Trigonal KGeSb from first principles

The starting structure is a calculated one from the Alexandria database (agm002089578).

Method
Structure relaxed by r2SCAN in the program VASP. Also run on that structure: the hybrid HSE06 (VASP).

Computing times, on virtual CPUs of a shared Intel Xeon server
Method | k-points | One run
r2SCAN (VASP) | 8×8×8 | not given
r2SCAN+D3(BJ) (GPAW) | 8×8×8 | 6.9 min on 2 CPUs
r2SCAN50 (VASP) | 5×5×5 | not given
HSE06 (VASP) | 5×5×5 | not given
RPA@r2SCAN (VASP) | n/a | not given
One run is the wall time to compute the 3-atom cell from scratch, at fixed geometry with those k-points, plus any analysis of its bands, orbitals and charges, which differs between methods. The RPA's time for a cell covers about twenty starts of its program, on the primitive cell and several k-meshes, which count as one run.

Spin-orbit coupling is left out of the gap, though the crystal holds Sb. A mobility here is the drift mobility that phonons alone allow, with no impurities, defects or alloy disorder; a Hall mobility can be 0.6 to 2 times that. It is from the Boltzmann equation at the r2SCAN geometry, with bands fitted to a separate HSE06 run and spin–orbit coupling added. The phonons and couplings are PBEsol's, as the program for them takes no meta-GGA. The phonons are adjusted to match the speeds of sound and zone-centre vibrations of r2SCAN (VASP), and PBEsol's permittivity is lowered by a rule tuned to measured ones. In tests with r2SCAN the mobility was 0.7 to 1.2 times the highest measured one for the purest crystals (Si, Ge, GaAs and InP). Across 33 crystals this ratio was typically 1.3, as it was with PBEsol, and between 0.8 and 5 in four cases out of five. A change of under about 10% can be numerical. For electrons, two kinds of valley lie so close in energy that HSE06's usual error could change the mobility greatly.

Structure
Trigonal, R3m (No. 160, hexagonal axes), with a = 4.143 Å, c = 19.454 Å
K 3a (0, 0, 0.9997)
Ge 3a (0, 0, 0.2058)
Sb 3a (0, 0, 0.8047)

Properties
Property | Method and value
Band gap (eV) | r2SCAN gives 0.58, HSE06 gives 0.79
Formation energy (eV/atom) | r2SCAN gives −0.343
Volume per atom (Å³) | r2SCAN gives 32.13
Electron mobility at 300 K (mean over directions), in cm²/(V s) | r2SCAN gives 830

In r2SCAN the valence edge is mainly Sb p and Ge p; the conduction edge is mainly Ge s, Sb s and Ge p. r2SCAN50 typically makes a semiconductor's gap 2.2 eV too wide. The hybrid r2SCAN50 in the program VASP disagrees on the band gap, giving 2.61 eV. PBEsol+D3(BJ) in the program GPAW disagrees on the band gap, giving 0.23 eV.

Stability
At 0 K, r2SCAN finds no imaginary vibration at the zone centre. The RPA's numerical error is about 5 meV per atom in a crystal with a clear gap and 15 in one without, or at times three times that, so it doesn't resolve smaller differences. In RPA@r2SCAN (VASP), at the r2SCAN geometry, this crystal's formation energy from the elements is −0.302 eV/atom.